Relaxed structures: FeNb2O6

Films of FeNb2O6 with (010) faces were cut to different thicknesses. Each has the bulk's composition, and bare surfaces. Indices refer to the conventional cell of the ordered crystal (C2/m). The in-plane lattice was held at the bulk's, and all atoms relaxed.

FeNb2O6 (C2/m), spin-polarized, relaxed in r2SCAN+rVV10:
{"group": "C2/m", "cell": {"a": 9.77, "b": 3.755, "c": 6.564, "beta": 114.31}, "sites": [["Fe", "2a", 0, 0, 0], ["Nb", "4i", 0.1844, 0, 0.6505], ["O", "4i", 0.0141, 0, 0.7104], ["O", "4i", 0.152, 0.5, 0.0898], ["O", "4i", 0.1939, 0.5, 0.5662]]}

The (010) surface of FeNb2O6 (C2/m), 3.7 Å film, spin-polarized, relaxed in HSE06:
18
Lattice="9.3118 -0.0428 0 -1.8238 6.3863 0 0 0 14.8737" pbc="T T F"
O 6.666 2.212 6.341
O 0.822 4.132 6.341
O 1.519 0.373 6.461
O 5.969 5.97 6.461
O 4.218 1.213 6.603
O 3.27 5.13 6.603
Nb 6.205 0.294 6.822
Nb 1.283 6.05 6.822
Fe 3.744 3.172 7.206
Fe 0 0 7.667
Nb 6.851 2.835 8.052
Nb 0.637 3.508 8.052
O -0.474 1.959 8.27
O 7.962 4.385 8.27
O 2.225 2.799 8.413
O 5.263 3.545 8.413
O 6.39 0.917 8.533
O 1.098 5.426 8.533

The (010) surface of FeNb2O6 (C2/m), 3.7 Å film, spin-polarized, relaxed in PBEsol:
18
Lattice="9.2466 0 0 -1.7822 6.2904 0 0 0 14.8737" pbc="T T F"
O 6.659 2.198 6.322
O 0.805 4.092 6.322
O 1.458 0.407 6.484
O 6.007 5.883 6.484
O 4.203 1.266 6.588
O 3.261 5.025 6.588
Nb 6.157 0.302 6.837
Nb 1.308 5.988 6.837
Fe 3.732 3.145 7.265
Fe 0 0 7.609
Nb 6.822 2.843 8.037
Nb 0.642 3.448 8.037
O -0.471 1.879 8.286
O 7.935 4.411 8.286
O 2.274 2.738 8.39
O 5.19 3.552 8.39
O 6.32 0.947 8.551
O 1.145 5.343 8.551

The (010) surface of FeNb2O6 (C2/m), 3.7 Å film, spin-polarized, relaxed in r2SCAN:
18
Lattice="9.3089 -0.0243 0 -1.8107 6.3451 0 0 0 14.8737" pbc="T T F"
O 6.698 2.197 6.324
O 0.8 4.123 6.324
O 1.489 0.414 6.512
O 6.009 5.907 6.512
O 4.224 1.241 6.587
O 3.274 5.079 6.587
Nb 6.206 0.288 6.833
Nb 1.292 6.033 6.833
Fe 3.749 3.16 7.204
Fe 0 0 7.669
Nb 6.852 2.849 8.041
Nb 0.646 3.472 8.041
O -0.475 1.919 8.287
O 7.973 4.402 8.287
O 2.26 2.747 8.362
O 5.238 3.574 8.362
O 6.36 0.939 8.55
O 1.139 5.382 8.55

The (010) surface of FeNb2O6 (C2/m), 3.7 Å film, spin-polarized, relaxed in r2SCAN+rVV10:
18
Lattice="9.2596 -0.0126 0 -1.7932 6.3134 0 0 0 14.8737" pbc="T T F"
O 6.677 2.203 6.329
O 0.789 4.098 6.329
O 1.466 0.425 6.515
O 6.001 5.876 6.515
O 4.204 1.246 6.557
O 3.262 5.055 6.557
Nb 6.18 0.292 6.822
Nb 1.286 6.009 6.822
Fe 3.733 3.15 7.169
Fe 0 0 7.705
Nb 6.812 2.846 8.052
Nb 0.654 3.455 8.052
O -0.471 1.905 8.317
O 7.937 4.396 8.317
O 2.268 2.726 8.358
O 5.199 3.575 8.358
O 6.316 0.935 8.545
O 1.151 5.366 8.545

The (010) surface of FeNb2O6 (C2/m), 5.6 Å film, spin-polarized, relaxed in HSE06:
27
Lattice="9.3118 -0.0428 0 -1.8238 6.3863 0 0 0 16.7474" pbc="T T F"
O 4.114 1.23 6.113
O 3.374 5.114 6.113
Nb 6.292 0.248 6.552
O 6.726 2.152 6.574
O 0.762 4.191 6.574
Nb 1.196 6.096 6.552
O 1.424 0.376 6.713
O 6.064 5.967 6.713
Fe 3.744 3.172 6.756
Fe 0 0 8.374
O 5.896 0.447 8.374
O -0.401 2.003 8.374
O 2.433 2.912 8.374
Nb 6.804 2.85 8.374
O 5.055 3.432 8.374
Nb 0.684 3.493 8.374
O 7.889 4.341 8.374
O 1.592 5.896 8.374
O 1.424 0.376 10.035
Fe 3.744 3.172 9.991
O 6.064 5.967 10.035
Nb 6.292 0.248 10.195
O 6.726 2.152 10.174
O 0.762 4.191 10.174
Nb 1.196 6.096 10.195
O 4.114 1.23 10.634
O 3.374 5.114 10.634

The (010) surface of FeNb2O6 (C2/m), 5.6 Å film, spin-polarized, relaxed in PBEsol:
27
Lattice="9.2466 0 0 -1.7822 6.2904 0 0 0 16.7474" pbc="T T F"
O 4.079 1.277 6.164
O 3.386 5.014 6.164
O 6.707 2.192 6.54
O 0.757 4.099 6.54
Nb 6.245 0.284 6.566
Nb 1.22 6.006 6.566
O 1.386 0.357 6.874
Fe 3.732 3.145 6.929
O 6.079 5.933 6.874
Fe 0 0 8.374
O 5.805 0.591 8.374
O -0.435 1.946 8.374
O 2.42 2.801 8.374
Nb 6.811 2.821 8.374
Nb 0.653 3.47 8.374
O 5.044 3.49 8.374
O 7.899 4.344 8.374
O 1.66 5.7 8.374
Fe 3.732 3.145 9.818
O 1.386 0.357 9.874
O 6.079 5.933 9.874
Nb 6.245 0.284 10.182
O 6.707 2.192 10.207
O 0.757 4.099 10.207
Nb 1.22 6.006 10.182
O 4.079 1.277 10.583
O 3.386 5.014 10.583

The (010) surface of FeNb2O6 (C2/m), 5.6 Å film, spin-polarized, relaxed in r2SCAN:
27
Lattice="9.3089 -0.0243 0 -1.8107 6.3451 0 0 0 16.7474" pbc="T T F"
O 4.098 1.251 6.125
O 3.4 5.069 6.125
O 6.731 2.18 6.548
O 0.767 4.141 6.548
Nb 6.298 0.268 6.556
Nb 1.2 6.053 6.556
O 1.404 0.37 6.81
Fe 3.749 3.16 6.768
O 6.094 5.951 6.81
Fe 0 0 8.374
O 5.857 0.527 8.374
O -0.418 1.974 8.374
O 2.46 2.865 8.374
Nb 6.801 2.862 8.374
Nb 0.698 3.459 8.374
O 5.038 3.455 8.374
O 7.916 4.347 8.374
O 1.641 5.794 8.374
O 1.404 0.37 9.937
O 6.094 5.951 9.937
Fe 3.749 3.16 9.98
Nb 6.298 0.268 10.191
O 6.731 2.18 10.2
O 0.767 4.141 10.2
Nb 1.2 6.053 10.191
O 4.098 1.251 10.623
O 3.4 5.069 10.623

The (010) surface of FeNb2O6 (C2/m), 5.6 Å film, spin-polarized, relaxed in r2SCAN+rVV10:
27
Lattice="9.2596 -0.0126 0 -1.7932 6.3134 0 0 0 16.7474" pbc="T T F"
O 4.084 1.251 6.127
O 3.382 5.05 6.127
O 6.698 2.192 6.542
O 0.768 4.109 6.542
Nb 6.263 0.283 6.556
Nb 1.204 6.017 6.556
O 1.394 0.374 6.815
Fe 3.733 3.15 6.77
O 6.073 5.927 6.815
Fe 0 0 8.374
O 5.824 0.556 8.374
O -0.426 1.959 8.374
O 2.456 2.83 8.374
Nb 6.767 2.863 8.374
Nb 0.7 3.438 8.374
O 5.01 3.471 8.374
O 7.892 4.342 8.374
O 1.643 5.745 8.374
O 1.394 0.374 9.932
O 6.073 5.927 9.932
Fe 3.733 3.15 9.977
Nb 6.263 0.283 10.192
O 6.698 2.192 10.206
O 0.768 4.109 10.206
Nb 1.204 6.017 10.192
O 4.084 1.251 10.621
O 3.382 5.05 10.621

The (010) surface of FeNb2O6 (C2/m), 7.5 Å film, spin-polarized, relaxed in HSE06:
36
Lattice="9.3118 -0.0428 0 -1.8238 6.3863 0 0 0 18.6212" pbc="T T F"
O 4.134 1.216 6.309
O 3.354 5.127 6.309
O 6.676 2.186 6.416
O 0.812 4.158 6.416
Nb 6.269 0.267 6.671
O 1.439 0.375 6.651
O 6.049 5.969 6.651
Nb 1.219 6.077 6.671
Fe 3.744 3.172 6.874
Fe 0 0 8.21
O -0.432 1.978 8.219
Nb 6.792 2.888 8.166
Nb 0.696 3.455 8.166
O 7.92 4.366 8.219
O 2.381 2.851 8.389
O 5.107 3.493 8.389
O 6.132 0.738 8.472
O 1.356 5.605 8.472
O 6.923 2.391 10.149
O 0.565 3.953 10.149
O 1.363 0.321 10.233
O 6.125 6.022 10.233
O 4.176 1.194 10.402
Fe 3.744 3.172 10.411
O 3.312 5.15 10.402
Nb 6.264 0.24 10.455
Nb 1.224 6.103 10.455
Fe 0 0 11.747
Nb 6.787 2.862 11.95
Nb 0.701 3.481 11.95
O 2.305 2.797 11.971
O 5.183 3.547 11.971
O 6.38 0.943 12.205
O 1.108 5.4 12.205
O -0.39 1.955 12.312
O 7.878 4.388 12.312

The (010) surface of FeNb2O6 (C2/m), 7.5 Å film, spin-polarized, relaxed in PBEsol:
36
Lattice="9.2466 0 0 -1.7822 6.2904 0 0 0 18.6212" pbc="T T F"
O 4.086 1.273 6.352
O 6.644 2.194 6.401
O 0.821 4.096 6.401
O 3.378 5.018 6.352
Nb 6.236 0.273 6.702
Nb 1.228 6.018 6.702
O 1.378 0.406 6.852
O 6.086 5.885 6.852
Fe 3.732 3.145 7.026
O -0.464 1.932 8.239
Nb 6.76 2.891 8.163
Nb 0.704 3.4 8.163
O 7.928 4.359 8.239
Fe 0 0 8.306
O 6.037 0.779 8.485
O 2.431 2.827 8.517
O 5.034 3.463 8.517
O 1.427 5.511 8.485
O 1.302 0.318 10.104
O 6.942 2.366 10.136
O 0.523 3.924 10.136
O 6.163 5.972 10.104
Fe 3.732 3.145 10.316
O 4.196 1.213 10.382
O 3.268 5.077 10.382
Nb 6.219 0.254 10.459
Nb 1.246 6.036 10.459
Fe 0 0 11.595
O 2.354 2.739 11.769
O 5.11 3.551 11.769
Nb 6.743 2.872 11.919
Nb 0.722 3.418 11.919
O 6.335 0.951 12.22
O 1.129 5.34 12.22
O -0.354 1.872 12.269
O 7.818 4.418 12.269

The (010) surface of FeNb2O6 (C2/m), 7.5 Å film, spin-polarized, relaxed in r2SCAN:
36
Lattice="9.3089 -0.0243 0 -1.8107 6.3451 0 0 0 18.6212" pbc="T T F"
O 4.115 1.249 6.313
O 3.383 5.072 6.313
O 6.685 2.192 6.405
O 0.814 4.128 6.405
Nb 6.286 0.26 6.68
Nb 1.212 6.06 6.68
O 1.406 0.405 6.769
O 6.092 5.916 6.769
Fe 3.749 3.16 6.9
O -0.446 1.953 8.235
Nb 6.788 2.901 8.167
Nb 0.71 3.42 8.167
O 7.944 4.368 8.235
Fe 0 0 8.302
O 2.423 2.836 8.443
O 5.076 3.484 8.443
O 6.098 0.753 8.476
O 1.401 5.568 8.476
O 6.96 2.383 10.145
O 0.538 3.937 10.145
O 1.327 0.324 10.178
O 6.172 5.997 10.178
Fe 3.749 3.16 10.319
O 4.195 1.208 10.386
O 3.303 5.113 10.386
Nb 6.27 0.235 10.454
Nb 1.228 6.086 10.454
Fe 0 0 11.721
O 2.343 2.756 11.852
Nb 6.772 2.876 11.941
Nb 0.726 3.445 11.941
O 5.155 3.565 11.852
O 6.373 0.944 12.216
O 1.125 5.377 12.216
O -0.366 1.911 12.308
O 7.864 4.409 12.308

The (010) surface of FeNb2O6 (C2/m), 7.5 Å film, spin-polarized, relaxed in r2SCAN+rVV10:
36
Lattice="9.2596 -0.0126 0 -1.7932 6.3134 0 0 0 18.6212" pbc="T T F"
O 4.097 1.252 6.315
O 3.369 5.049 6.315
O 6.655 2.198 6.406
O 0.812 4.103 6.406
Nb 6.258 0.266 6.682
Nb 1.208 6.034 6.682
O 1.389 0.421 6.781
O 6.077 5.88 6.781
Fe 3.733 3.15 6.909
O -0.455 1.941 8.244
Nb 6.754 2.901 8.17
Nb 0.712 3.399 8.17
O 7.922 4.36 8.244
Fe 0 0 8.329
O 6.063 0.76 8.475
O 2.424 2.814 8.465
O 5.042 3.487 8.465
O 1.404 5.541 8.475
O 6.93 2.378 10.146
O 0.536 3.923 10.146
O 1.309 0.336 10.156
O 6.157 5.964 10.156
Fe 3.733 3.15 10.292
O 4.188 1.21 10.378
O 3.278 5.091 10.378
Nb 6.238 0.236 10.451
Nb 1.228 6.064 10.451
Fe 0 0 11.712
O 2.344 2.729 11.84
O 5.123 3.572 11.84
Nb 6.735 2.871 11.94
Nb 0.732 3.429 11.94
O 6.338 0.94 12.215
O 1.128 5.361 12.215
O -0.364 1.899 12.306
O 7.831 4.402 12.306
